Relaxed structures: Ge5Si

Films of Ge5Si with (010) faces were cut to different thicknesses. Hydrogen caps every broken bond. Indices refer to the conventional cell of the ordered crystal (P21/m). On the cubic axes of the simpler crystal in which Si and Ge aren't told apart, (010) is of the type {110}. The in-plane lattice was held at the bulk's, and all atoms relaxed.

Ge5Si (P21/m), relaxed in HSE06:
{"group": "P2_1/m", "cell": {"a": 6.901, "b": 3.991, "c": 9.763, "beta": 90.06}, "sites": [["Ge", "2e", 0.0799, 0.25, 0.7946], ["Ge", "2e", 0.083, 0.25, 0.5428], ["Ge", "2e", 0.2501, 0.75, 0.8791], ["Ge", "2e", 0.413, 0.25, 0.2056], ["Ge", "2e", 0.4165, 0.25, 0.4577], ["Si", "2e", 0.2501, 0.75, 0.1253]]}

Ge5Si (P21/m), relaxed in PBEsol:
{"group": "P2_1/m", "cell": {"a": 6.885, "b": 3.986, "c": 9.741, "beta": 90.1}, "sites": [["Ge", "2e", 0.0798, 0.25, 0.7947], ["Ge", "2e", 0.083, 0.25, 0.5429], ["Ge", "2e", 0.2502, 0.75, 0.8791], ["Ge", "2e", 0.4129, 0.25, 0.2056], ["Ge", "2e", 0.4164, 0.25, 0.4578], ["Si", "2e", 0.2502, 0.75, 0.1253]]}

Ge5Si (P21/m), relaxed in r2SCAN:
{"group": "P2_1/m", "cell": {"a": 6.89, "b": 3.985, "c": 9.747, "beta": 90.07}, "sites": [["Ge", "2e", 0.0799, 0.25, 0.7945], ["Ge", "2e", 0.083, 0.25, 0.5428], ["Ge", "2e", 0.2501, 0.75, 0.879], ["Ge", "2e", 0.413, 0.25, 0.2057], ["Ge", "2e", 0.4165, 0.25, 0.4578], ["Si", "2e", 0.2501, 0.75, 0.1253]]}

The (010) surface of Ge5Si (P21/m), 4.0 Å film, hydrogen-capped, relaxed in HSE06:
24
Lattice="9.7631 0.0035 0 -0.0097 6.9014 0 0 0 17.567" pbc="T T F"
H 1.503 5.641 6.547
H 4.973 0.152 6.554
H 8.05 1.038 6.563
H 1.705 2.416 6.602
H 4.812 3.304 6.552
H 8.248 4.752 6.576
Si 1.205 1.706 7.816
Ge 8.581 1.746 7.823
Ge 5.302 4.042 7.811
Ge 7.738 4.033 7.838
Ge 4.448 6.32 7.807
Ge 2.013 6.365 7.807
Ge 2.016 2.872 9.729
Ge 1.172 5.159 9.744
Ge 7.741 0.54 9.76
Ge 5.305 0.585 9.76
Ge 4.451 2.863 9.756
Si 8.549 5.199 9.751
H 8.25 1.264 11.02
H 1.505 2.153 10.991
H 4.941 3.601 11.015
H 8.048 4.488 10.965
H 1.704 5.867 11.004
H 4.781 6.753 11.013

The (010) surface of Ge5Si (P21/m), 4.0 Å film, hydrogen-capped, relaxed in PBEsol:
24
Lattice="9.7406 0 0 -0.0122 6.8848 0 0 0 17.567" pbc="T T F"
H 1.491 5.613 6.547
H 4.967 0.16 6.553
H 8.019 1.024 6.562
H 1.708 2.42 6.594
H 4.795 3.284 6.55
H 8.235 4.747 6.575
Si 1.201 1.701 7.816
Ge 8.559 1.739 7.825
Ge 5.288 4.03 7.815
Ge 7.719 4.022 7.843
Ge 2.005 6.347 7.81
Ge 4.436 6.303 7.81
Ge 2.009 2.863 9.724
Ge 1.169 5.146 9.742
Ge 7.724 0.538 9.757
Ge 5.292 0.582 9.757
Ge 4.44 2.855 9.752
Si 8.527 5.184 9.751
H 8.237 1.272 11.02
H 1.494 2.138 10.992
H 4.933 3.601 11.017
H 8.02 4.465 10.973
H 1.71 5.861 11.005
H 4.761 6.725 11.014

The (010) surface of Ge5Si (P21/m), 4.0 Å film, hydrogen-capped, relaxed in r2SCAN:
24
Lattice="9.7467 0.0027 0 -0.0103 6.8896 0 0 0 17.567" pbc="T T F"
H 4.963 0.149 6.561
H 8.031 1.037 6.571
H 1.703 2.413 6.603
H 4.805 3.299 6.559
H 8.232 4.741 6.584
H 1.503 5.627 6.555
Si 1.202 1.702 7.816
Ge 8.566 1.743 7.826
Ge 5.293 4.035 7.816
Ge 7.724 4.025 7.845
Ge 4.44 6.307 7.811
Ge 2.009 6.353 7.811
Ge 2.013 2.867 9.722
Ge 1.171 5.149 9.741
Ge 7.727 0.539 9.756
Ge 5.296 0.585 9.756
Ge 4.443 2.857 9.751
Si 8.535 5.19 9.752
H 8.233 1.266 11.012
H 1.504 2.151 10.983
H 4.931 3.593 11.008
H 8.034 4.48 10.964
H 1.705 5.855 10.996
H 4.773 6.743 11.006

The (010) surface of Ge5Si (P21/m), 6.0 Å film, hydrogen-capped, relaxed in HSE06:
30
Lattice="9.7631 0.0035 0 -0.0097 6.9014 0 0 0 19.5598" pbc="T T F"
H 4.965 0.149 6.548
H 4.808 3.288 6.546
H 8.059 1.034 6.551
H 1.719 2.422 6.625
H 8.247 4.757 6.585
H 1.485 5.639 6.551
Si 1.207 1.708 7.832
Ge 8.582 1.739 7.817
Ge 5.295 4.031 7.806
Ge 7.733 4.029 7.844
Ge 4.442 6.312 7.801
Ge 2.004 6.358 7.812
Ge 7.747 0.546 9.78
Ge 5.291 0.565 9.78
Ge 2.001 2.848 9.78
Ge 4.458 2.867 9.78
Ge 1.174 5.167 9.78
Si 8.535 5.181 9.78
Si 1.207 1.708 11.728
Ge 8.582 1.739 11.743
Ge 7.733 4.029 11.716
Ge 2.004 6.358 11.748
Ge 5.295 4.031 11.754
Ge 4.442 6.312 11.759
H 1.719 2.422 12.935
H 4.965 0.149 13.011
H 8.059 1.034 13.009
H 4.808 3.288 13.013
H 8.247 4.757 12.974
H 1.485 5.639 13.009

The (010) surface of Ge5Si (P21/m), 6.0 Å film, hydrogen-capped, relaxed in PBEsol:
30
Lattice="9.7406 0 0 -0.0122 6.8848 0 0 0 19.5598" pbc="T T F"
H 4.96 0.157 6.549
H 4.79 3.267 6.547
H 8.03 1.02 6.552
H 1.724 2.427 6.621
H 8.233 4.752 6.585
H 1.473 5.613 6.552
Si 1.204 1.704 7.836
Ge 8.561 1.732 7.822
Ge 5.281 4.019 7.811
Ge 7.714 4.018 7.85
Ge 1.997 6.341 7.818
Ge 4.43 6.296 7.807
Ge 7.729 0.543 9.78
Ge 5.278 0.561 9.78
Ge 1.995 2.84 9.78
Ge 4.447 2.859 9.78
Ge 1.171 5.155 9.78
Si 8.513 5.166 9.78
Si 1.204 1.704 11.724
Ge 8.561 1.732 11.738
Ge 5.281 4.019 11.748
Ge 7.714 4.018 11.71
Ge 1.997 6.341 11.742
Ge 4.43 6.296 11.753
H 1.724 2.427 12.939
H 4.96 0.157 13.011
H 8.03 1.02 13.008
H 4.79 3.267 13.013
H 8.233 4.752 12.975
H 1.473 5.613 13.008

The (010) surface of Ge5Si (P21/m), 6.0 Å film, hydrogen-capped, relaxed in r2SCAN:
30
Lattice="9.7467 0.0027 0 -0.0103 6.8896 0 0 0 19.5598" pbc="T T F"
H 4.956 0.146 6.558
H 8.042 1.033 6.561
H 1.718 2.42 6.628
H 4.8 3.283 6.556
H 8.229 4.745 6.592
H 1.486 5.628 6.561
Si 1.205 1.706 7.835
Ge 8.567 1.737 7.823
Ge 5.285 4.024 7.813
Ge 2.001 6.347 7.818
Ge 4.435 6.3 7.808
Ge 7.719 4.021 7.85
Ge 7.733 0.546 9.78
Ge 5.283 0.564 9.78
Ge 1.997 2.844 9.78
Ge 4.45 2.861 9.78
Ge 1.173 5.158 9.78
Si 8.521 5.173 9.78
Si 1.205 1.706 11.725
Ge 8.567 1.737 11.737
Ge 5.285 4.024 11.747
Ge 7.719 4.021 11.71
Ge 2.001 6.347 11.741
Ge 4.435 6.3 11.751
H 1.718 2.42 12.932
H 4.956 0.146 13.002
H 8.042 1.033 12.999
H 4.8 3.283 13.004
H 8.229 4.745 12.968
H 1.486 5.628 12.999

The (010) surface of Ge5Si (P21/m), 8.0 Å film, hydrogen-capped, relaxed in HSE06:
36
Lattice="9.7631 0.0035 0 -0.0097 6.9014 0 0 0 21.5526" pbc="T T F"
H 4.966 0.158 6.541
H 8.067 1.044 6.548
H 4.818 3.292 6.54
H 1.483 5.65 6.545
H 1.731 2.435 6.637
H 8.26 4.77 6.599
Si 1.213 1.714 7.838
Ge 8.589 1.748 7.816
Ge 5.3 4.04 7.8
Ge 4.445 6.318 7.794
Ge 2.006 6.364 7.808
Ge 7.739 4.035 7.851
Ge 5.296 0.571 9.775
Ge 7.753 0.554 9.78
Ge 2.005 2.853 9.793
Ge 4.464 2.877 9.778
Ge 1.178 5.175 9.78
Si 8.538 5.184 9.793
Si 1.216 1.721 11.76
Ge 8.575 1.73 11.772
Ge 5.289 4.028 11.775
Ge 7.749 4.052 11.76
Ge 4.458 6.333 11.777
Ge 2.001 6.351 11.772
Ge 7.747 0.541 13.745
Ge 2.015 2.87 13.702
Ge 1.164 5.157 13.737
Si 8.54 5.191 13.714
Ge 5.309 0.587 13.759
Ge 4.454 2.865 13.753
H 8.022 4.47 14.916
H 8.27 1.255 15.007
H 1.494 2.135 14.954
H 4.936 3.613 15.012
H 1.687 5.861 15.005
H 4.788 6.747 15.012

The (010) surface of Ge5Si (P21/m), 8.0 Å film, hydrogen-capped, relaxed in PBEsol:
36
Lattice="9.7406 0 0 -0.0122 6.8848 0 0 0 21.5526" pbc="T T F"
H 4.96 0.167 6.544
H 4.8 3.27 6.542
H 1.47 5.622 6.549
H 8.036 1.029 6.551
H 1.736 2.441 6.634
H 8.247 4.766 6.602
Si 1.21 1.71 7.844
Ge 8.568 1.74 7.823
Ge 5.286 4.028 7.806
Ge 1.998 6.347 7.814
Ge 4.432 6.301 7.8
Ge 7.72 4.023 7.859
Ge 7.735 0.55 9.783
Ge 5.283 0.568 9.777
Ge 1.999 2.844 9.795
Ge 4.453 2.869 9.78
Ge 1.174 5.162 9.783
Si 8.516 5.168 9.796
Si 1.212 1.717 11.756
Ge 8.554 1.723 11.77
Ge 5.275 4.016 11.773
Ge 7.73 4.041 11.757
Ge 1.994 6.335 11.77
Ge 4.446 6.317 11.775
Ge 7.73 0.538 13.738
Ge 2.009 2.861 13.694
Ge 4.443 2.857 13.746
Ge 1.161 5.145 13.73
Si 8.518 5.175 13.709
Ge 5.297 0.584 13.752
H 7.992 4.444 14.918
H 8.259 1.263 15.004
H 1.481 2.119 14.95
H 4.929 3.615 15.01
H 1.692 5.856 15.002
H 4.768 6.718 15.009

The (010) surface of Ge5Si (P21/m), 8.0 Å film, hydrogen-capped, relaxed in r2SCAN:
36
Lattice="9.7467 0.0027 0 -0.0103 6.8896 0 0 0 21.5526" pbc="T T F"
H 4.957 0.155 6.553
H 8.049 1.042 6.56
H 1.729 2.432 6.641
H 4.809 3.287 6.551
H 8.242 4.758 6.608
H 1.484 5.637 6.557
Si 1.211 1.712 7.842
Ge 8.574 1.744 7.824
Ge 5.29 4.032 7.808
Ge 4.437 6.306 7.803
Ge 2.003 6.353 7.815
Ge 7.724 4.027 7.859
Ge 5.286 0.571 9.778
Ge 7.739 0.552 9.783
Ge 2.001 2.847 9.794
Ge 4.456 2.871 9.78
Ge 1.176 5.166 9.782
Si 8.523 5.174 9.795
Si 1.213 1.718 11.757
Ge 8.56 1.727 11.77
Ge 5.28 4.021 11.772
Ge 7.735 4.045 11.759
Ge 1.998 6.34 11.77
Ge 4.45 6.322 11.775
Ge 7.733 0.539 13.737
Ge 5.299 0.586 13.75
Ge 2.013 2.865 13.694
Ge 4.446 2.86 13.744
Ge 1.163 5.148 13.729
Si 8.525 5.181 13.71
H 1.494 2.134 14.945
H 8.008 4.46 14.912
H 8.252 1.255 14.996
H 4.928 3.605 15.001
H 1.688 5.85 14.993
H 4.779 6.737 15
